Crystal record: Au2P2SeS3 (P1)

This crystal was modelled from AuPS2 (Cm) by replacing 25% of the S by Se in an ordered pattern.

r2SCAN+D3(BJ): meta-GGA DFT, gave the structure
HSE06+D3(BJ): hybrid DFT, relaxed for itself
rVV10: plane-wave DFT, relaxed for itself

Computing times, on virtual CPUs of a shared AMD EPYC server
Method | k-points | One run
r2SCAN+D3(BJ) | 7×6×6 | 4 min on 1 CPU
rVV10 | 7×6×6 | 2.3 min on 1 CPU
HSE06+D3(BJ) | 7×6×6 | 3 min on 6 CPUs
One run is the wall time to compute the 8-atom cell from scratch, at fixed geometry with those k-points, plus any analysis of its bands, orbitals and charges, which differs between methods.

The formation energy's elemental references include orthorhombic P and the S8 molecule. HSE06+D3(BJ): In tests on layered crystals, this functional made a layer's own lattice about 1% too small, and put the layers about 3% too close.

The crystal is triclinic (P1). Its primitive cell in POSCAR format:
Au2P2SeS3
1.0
-4.3015 3.6024 -0.0401
-4.3008 -3.6016 -0.036
1.2623 -1.8043 5.7222
P Se S Au
2 1 3 2
Direct
0.6378 0.0807 0.114
0.1395 0.5808 0.1177
0.6671 0.9437 0.4452
0.1748 0.4592 0.4284
0.3602 0.9403 0.843
0.8624 0.439 0.8463
0.002 0.0033 0.997
0.5016 0.5039 0.9968

At 0 K, r2SCAN+D3(BJ) finds no imaginary vibration at the zone centre. Its r2SCAN+D3(BJ) energy of mixing from AuPS2 and AuPSe2 in the Cm structure is +10 meV/atom.

Band gap (eV): r2SCAN+D3(BJ) gives 0.32, HSE06+D3(BJ) gives 0.61, rVV10 gives 0.04
Formation energy (eV/atom): r2SCAN+D3(BJ) gives −0.165, HSE06+D3(BJ) gives −0.091, rVV10 gives −0.122
Volume per atom (Å³): r2SCAN+D3(BJ) gives 22.12, HSE06+D3(BJ) gives 20.95, rVV10 gives 23.06
Harmonic-mean hole mass (m_e): r2SCAN+D3(BJ) gives 0.74, HSE06+D3(BJ) gives 0.64

In r2SCAN+D3(BJ) the gap is indirect; the valence edge is mainly S p and Se p.